Relaxed structures: VTe2

In VTe2, one V atom in 9 was replaced by Sb or Ta. All runs used one cell of 27 atoms, in which the atoms and the lattice relaxed.

VTe2 (P-3m1), spin-polarized, relaxed in HSE06+D3(BJ) (our DFT code):
{"group": "P-3m1", "cell": {"a": 3.626, "c": 6.278}, "sites": [["Te", "2d", "1/3", "2/3", 0.2677], ["V", "1a", 0, 0, 0]]}

Sb substituting for V in VTe2 (P-3m1), 1 in 9, spin-polarized, relaxed in r2SCAN+D3(BJ) (our DFT code):
{"group": "R-3m", "cell": {"a": 11.412, "c": 18.955}, "sites": [["Sb", "3a", 0, 0, 0], ["Te", "18h", 0.0812, 0.5406, 0.5874], ["Te", "18h", 0.1083, 0.2167, 0.2397], ["Te", "18h", 0.1104, 0.2207, 0.5826], ["V", "6c", 0, 0, 0.3341], ["V", "18f", 0, 0.3601, 0]]}

Sb substituting for V in VTe2 (P-3m1), 1 in 9, spin-polarized, relaxed in rVV10 (our DFT code):
{"group": "R-3m", "cell": {"a": 11.585, "c": 19.141}, "sites": [["Sb", "3a", 0, 0, 0], ["Te", "18h", 0.0793, 0.5397, 0.5871], ["Te", "18h", 0.1082, 0.2165, 0.2394], ["Te", "18h", 0.1105, 0.2211, 0.5826], ["V", "6c", 0, 0, 0.3346], ["V", "18f", 0, 0.3612, 0]]}

Sb substituting for V in VTe2 (P-3m1), 1 in 9, spin-polarized, relaxed in BEEF-vdW (VASP):
{"group": "R-3m", "cell": {"a": 11.501, "c": 19.753}, "sites": [["Sb", "3a", 0, 0, 0], ["Te", "18h", 0.0795, 0.5397, 0.5896], ["Te", "18h", 0.1083, 0.2166, 0.2418], ["Te", "18h", 0.1106, 0.2213, 0.585], ["V", "6c", 0, 0, 0.3345], ["V", "18f", 0, 0.3613, 0]]}

Sb substituting for V in VTe2 (P-3m1), 1 in 9, spin-polarized, relaxed in HSE06+D3(BJ) (our DFT code):
{"group": "R-3m", "cell": {"a": 11.16, "c": 18.364}, "sites": [["Sb", "3a", 0, 0, 0], ["Te", "18h", 0.0864, 0.5432, 0.5825], ["Te", "18h", 0.1087, 0.2173, 0.5788], ["Te", "18h", 0.1099, 0.2198, 0.2366], ["V", "6c", 0, 0, 0.3302], ["V", "18f", 0, 0.3559, 0]]}

Ta substituting for V in VTe2 (P-3m1), 1 in 9, spin-polarized, relaxed in r2SCAN+D3(BJ) (our DFT code):
{"group": "R-3m", "cell": {"a": 11.169, "c": 19.417}, "sites": [["Ta", "3a", 0, 0, 0], ["Te", "18h", 0.1063, 0.5531, 0.9189], ["Te", "18h", 0.1102, 0.5551, 0.2482], ["Te", "18h", 0.1104, 0.2207, 0.9092], ["V", "6c", 0, 0, 0.3319], ["V", "18f", 0, 0.3207, 0]]}

Ta substituting for V in VTe2 (P-3m1), 1 in 9, spin-polarized, relaxed in rVV10 (our DFT code):
{"group": "R-3m", "cell": {"a": 11.289, "c": 19.657}, "sites": [["Ta", "3a", 0, 0, 0], ["Te", "18h", 0.1067, 0.5534, 0.9188], ["Te", "18h", 0.1101, 0.555, 0.2479], ["Te", "18h", 0.111, 0.222, 0.9089], ["V", "6c", 0, 0, 0.3326], ["V", "18f", 0, 0.32, 0]]}

Ta substituting for V in VTe2 (P-3m1), 1 in 9, spin-polarized, relaxed in BEEF-vdW (VASP):
{"group": "R-3m", "cell": {"a": 11.13, "c": 20.725}, "sites": [["Ta", "3a", 0, 0, 0], ["Te", "18h", 0.1066, 0.5533, 0.9208], ["Te", "18h", 0.1104, 0.5552, 0.5798], ["Te", "18h", 0.1111, 0.2222, 0.5851], ["V", "6c", 0, 0, 0.3314], ["V", "18f", 0, 0.3217, 0]]}

Ta substituting for V in VTe2 (P-3m1), 1 in 9, spin-polarized, relaxed in HSE06+D3(BJ) (our DFT code):
{"group": "R-3m", "cell": {"a": 11.005, "c": 18.562}, "sites": [["Ta", "3a", 0, 0, 0], ["Te", "18h", 0.1046, 0.5523, 0.9174], ["Te", "18h", 0.108, 0.554, 0.2435], ["Te", "18h", 0.1092, 0.2183, 0.9043], ["V", "6c", 0, 0, 0.335], ["V", "18f", 0, 0.318, 0]]}
